Computed properties of Zr3Fe2CoGa3 (P-6)

Zr3Fe2CoGa3 was modelled from ZrCoGa (P-62m) by replacing 66.7% of the Co by Fe in an ordered pattern.

PBEsol: plane-wave DFT (GPAW), gave the structure
MACE-MPA-0: machine-learned potential, relaxed for itself
r2SCAN: meta-GGA DFT (VASP), relaxed for itself

Computing times, on virtual CPUs of a shared AMD EPYC server
Method | k-points | One run
PBEsol (GPAW) | 6×6×10 | 1.9 min on 6 CPUs
r2SCAN (VASP) | 6×6×10 | not given
MACE-MPA-0 | n/a | under 1 s on 1 CPU
One run is the wall time to compute the 9-atom cell from scratch, at fixed geometry with those k-points, plus any analysis of its bands, orbitals and charges, which differs between methods.

The properties listed below are for a state with no moment on Co or Fe. The density of states is a broadened average over interpolated bands, and can be 20% or more from the value at the Fermi level itself.

Hexagonal, P-6 (No. 174), with a = 6.966 Å, c = 3.232 Å
Fe 1a (0, 0, 0), 1f (2/3, 1/3, 1/2)
Co 1d (1/3, 2/3, 1/2)
Ga 3k (0, 0.2682, 1/2)
Zr 3j (0.6022, 0.0030, 0)

Formation energy (eV/atom): PBEsol gives −0.496, MACE-MPA-0 gives −0.445, r2SCAN gives −0.338
Volume per atom (Å³): PBEsol gives 15.09, MACE-MPA-0 gives 15.65, r2SCAN gives 15.32
Bulk modulus (GPa): MACE-MPA-0 gives 133
Density of states within 0.4 eV of E_F (states/eV per atom): PBEsol gives 0.87, r2SCAN gives 0.78

It has no band gap in PBEsol.

At 0 K, MACE-MPA-0 finds no imaginary vibration in a supercell of 36 atoms.